Relaxed structures: TiO2

The crystal structure of TiO2 was changed from P3121 to anatase, rutile or fluorite. The composition was held, and the atoms and the lattice relaxed within each structure's symmetry.

TiO2 (P3121), relaxed in LDA+U (VASP):
{"group": "P3_121", "cell": {"a": 5.755, "c": 6.33}, "sites": [["O", "6c", 0.2064, 0.7815, 0.4954], ["Ti", "3a", 0, 0.4967, "2/3"]]}

TiO2 (I41/amd), relaxed in LDA+U (VASP):
{"group": "I4_1/amd", "origin": 2, "cell": {"a": 3.802, "c": 9.521}, "sites": [["O", "8e", 0, 0.25, 0.0832], ["Ti", "4a", 0, 0.25, 0.875]]}

TiO2 (P42/mnm), relaxed in LDA+U (VASP):
{"group": "P4_2/mnm", "cell": {"a": 4.583, "c": 2.977}, "sites": [["O", "4g", 0.1957, 0.8043, 0], ["Ti", "2b", 0, 0, 0.5]]}

TiO2 (Fm-3m), unstable to distortion according to a learned potential, relaxed in LDA+U (VASP):
{"group": "Fm-3m", "cell": {"a": 4.794}, "sites": [["O", "8c", 0.25, 0.25, 0.25], ["Ti", "4a", 0, 0, 0]]}
